Relaxed structures: HfZrTaS6

In HfZrTaS6, one Ta atom in 4 was replaced by Cr, Nb or Bi. All runs used one cell of 36 atoms, in which the atoms and the lattice relaxed.

HfZrTaS6 (P3m1), relaxed in r2SCAN+rVV10:
{"group": "P3m1", "cell": {"a": 3.558, "c": 17.649}, "sites": [["Hf", "1a", 0, 0, 0.6681], ["S", "1b", "1/3", "2/3", 0.247], ["S", "1b", "1/3", "2/3", 0.5849], ["S", "1b", "1/3", "2/3", 0.9186], ["S", "1c", "2/3", "1/3", 0.0813], ["S", "1c", "2/3", "1/3", 0.4167], ["S", "1c", "2/3", "1/3", 0.7515], ["Ta", "1a", 0, 0, 0], ["Zr", "1a", 0, 0, 0.3319]]}

HfZrTaS6 (P3m1), relaxed in rVV10:
{"group": "P3m1", "cell": {"a": 3.594, "c": 17.584}, "sites": [["Hf", "1a", 0, 0, 0.332], ["S", "1b", "1/3", "2/3", 0.0828], ["S", "1b", "1/3", "2/3", 0.4165], ["S", "1b", "1/3", "2/3", 0.754], ["S", "1c", "2/3", "1/3", 0.2473], ["S", "1c", "2/3", "1/3", 0.5822], ["S", "1c", "2/3", "1/3", 0.9172], ["Ta", "1a", 0, 0, 0], ["Zr", "1a", 0, 0, 0.668]]}

Cr substituting for Ta in HfZrTaS6 (P3m1), 1 in 4, spin-polarized, relaxed in r2SCAN+rVV10:
{"group": "P3m1", "cell": {"a": 7.143, "c": 17.581}, "sites": [["Cr", "1a", 0, 0, 0.0001], ["Hf", "1a", 0, 0, 0.3314], ["Hf", "3d", 0.5, 0, 0.3313], ["S", "1b", "1/3", "2/3", 0.2478], ["S", "1b", "1/3", "2/3", 0.5839], ["S", "1b", "1/3", "2/3", 0.9191], ["S", "1c", "2/3", "1/3", 0.081], ["S", "1c", "2/3", "1/3", 0.4145], ["S", "1c", "2/3", "1/3", 0.7537], ["S", "3d", 0.1657, 0.3314, 0.0784], ["S", "3d", 0.1666, 0.3332, 0.7535], ["S", "3d", 0.1667, 0.3334, 0.4145], ["S", "3d", 0.3314, 0.1657, 0.9217], ["S", "3d", 0.3333, 0.1666, 0.2479], ["S", "3d", 0.3334, 0.1667, 0.5839], ["Ta", "3d", 0.5, 0, 0], ["Zr", "1a", 0, 0, 0.6686], ["Zr", "3d", 0, 0.5, 0.6687]]}

Cr substituting for Ta in HfZrTaS6 (P3m1), 1 in 4, spin-polarized, relaxed in rVV10:
{"group": "P3m1", "cell": {"a": 7.209, "c": 17.492}, "sites": [["Cr", "1a", 0, 0, 0], ["Hf", "1a", 0, 0, 0.3314], ["Hf", "3d", 0.5, 0, 0.3313], ["S", "1b", "1/3", "2/3", 0.2462], ["S", "1b", "1/3", "2/3", 0.5827], ["S", "1b", "1/3", "2/3", 0.9173], ["S", "1c", "2/3", "1/3", 0.0828], ["S", "1c", "2/3", "1/3", 0.416], ["S", "1c", "2/3", "1/3", 0.7551], ["S", "3d", 0.165, 0.33, 0.0798], ["S", "3d", 0.1666, 0.3331, 0.7548], ["S", "3d", 0.1667, 0.3335, 0.416], ["S", "3d", 0.33, 0.165, 0.9203], ["S", "3d", 0.3332, 0.1666, 0.2465], ["S", "3d", 0.3335, 0.1668, 0.5826], ["Ta", "3d", 0.5, 0, 0], ["Zr", "1a", 0, 0, 0.6685], ["Zr", "3d", 0, 0.5, 0.6687]]}

Nb substituting for Ta in HfZrTaS6 (P3m1), 1 in 4, relaxed in r2SCAN+rVV10:
{"group": "P3m1", "cell": {"a": 7.122, "c": 17.646}, "sites": [["Hf", "1a", 0, 0, 0.3318], ["Hf", "3d", 0, 0.5, 0.332], ["Nb", "1a", 0, 0, 0], ["S", "1b", "1/3", "2/3", 0.2487], ["S", "1b", "1/3", "2/3", 0.5833], ["S", "1b", "1/3", "2/3", 0.9187], ["S", "1c", "2/3", "1/3", 0.0814], ["S", "1c", "2/3", "1/3", 0.4152], ["S", "1c", "2/3", "1/3", 0.7528], ["S", "3d", 0.1666, 0.3332, 0.4151], ["S", "3d", 0.1667, 0.3334, 0.7529], ["S", "3d", 0.1684, 0.3369, 0.0814], ["S", "3d", 0.3332, 0.1666, 0.5833], ["S", "3d", 0.3334, 0.1667, 0.2486], ["S", "3d", 0.3369, 0.1684, 0.9186], ["Ta", "3d", 0, 0.5, 0], ["Zr", "1a", 0, 0, 0.6681], ["Zr", "3d", 0.5, 0, 0.668]]}

Nb substituting for Ta in HfZrTaS6 (P3m1), 1 in 4, relaxed in rVV10:
{"group": "P3m1", "cell": {"a": 7.194, "c": 17.583}, "sites": [["Hf", "1a", 0, 0, 0.3319], ["Hf", "3d", 0, 0.5, 0.332], ["Nb", "1a", 0, 0, 0], ["S", "1b", "1/3", "2/3", 0.2474], ["S", "1b", "1/3", "2/3", 0.5822], ["S", "1b", "1/3", "2/3", 0.9172], ["S", "1c", "2/3", "1/3", 0.0829], ["S", "1c", "2/3", "1/3", 0.4165], ["S", "1c", "2/3", "1/3", 0.7539], ["S", "3d", 0.1666, 0.3332, 0.4164], ["S", "3d", 0.1667, 0.3334, 0.754], ["S", "3d", 0.1683, 0.3366, 0.0829], ["S", "3d", 0.3332, 0.1666, 0.5822], ["S", "3d", 0.3334, 0.1667, 0.2473], ["S", "3d", 0.3366, 0.1683, 0.9171], ["Ta", "3d", 0, 0.5, 0], ["Zr", "1a", 0, 0, 0.6681], ["Zr", "3d", 0.5, 0, 0.668]]}

Bi substituting for Ta in HfZrTaS6 (P3m1), 1 in 4, relaxed in r2SCAN+rVV10:
{"group": "P3m1", "cell": {"a": 7.256, "c": 17.573}, "sites": [["Bi", "1a", 0, 0, 0.9998], ["Hf", "1a", 0, 0, 0.3322], ["Hf", "3d", 0.5001, 0.0001, 0.3325], ["S", "1b", "1/3", "2/3", 0.2506], ["S", "1b", "1/3", "2/3", 0.5841], ["S", "1b", "1/3", "2/3", 0.9202], ["S", "1c", "2/3", "1/3", 0.0799], ["S", "1c", "2/3", "1/3", 0.4143], ["S", "1c", "2/3", "1/3", 0.7509], ["S", "3d", 0.1665, 0.3331, 0.4142], ["S", "3d", 0.1668, 0.3336, 0.7513], ["S", "3d", 0.1808, 0.3617, 0.0827], ["S", "3d", 0.333, 0.1665, 0.5843], ["S", "3d", 0.3336, 0.1668, 0.2502], ["S", "3d", 0.362, 0.181, 0.9173], ["Ta", "3d", 0.5, 0, 0], ["Zr", "1a", 0, 0, 0.6679], ["Zr", "3d", 0.0001, 0.5001, 0.6675]]}

Bi substituting for Ta in HfZrTaS6 (P3m1), 1 in 4, relaxed in rVV10:
{"group": "P3m1", "cell": {"a": 7.333, "c": 17.467}, "sites": [["Bi", "1a", 0, 0, 0.9998], ["Hf", "1a", 0, 0, 0.3322], ["Hf", "3d", 0.5001, 0.0002, 0.3327], ["S", "1b", "1/3", "2/3", 0.2494], ["S", "1b", "1/3", "2/3", 0.5828], ["S", "1b", "1/3", "2/3", 0.9185], ["S", "1c", "2/3", "1/3", 0.0816], ["S", "1c", "2/3", "1/3", 0.4159], ["S", "1c", "2/3", "1/3", 0.752], ["S", "3d", 0.1665, 0.333, 0.4156], ["S", "3d", 0.1669, 0.3337, 0.7525], ["S", "3d", 0.1814, 0.3628, 0.0845], ["S", "3d", 0.3329, 0.1665, 0.5831], ["S", "3d", 0.3337, 0.1668, 0.2488], ["S", "3d", 0.3632, 0.1816, 0.9155], ["Ta", "3d", 0.5, 0, 0], ["Zr", "1a", 0, 0, 0.668], ["Zr", "3d", 0.0002, 0.5001, 0.6674]]}
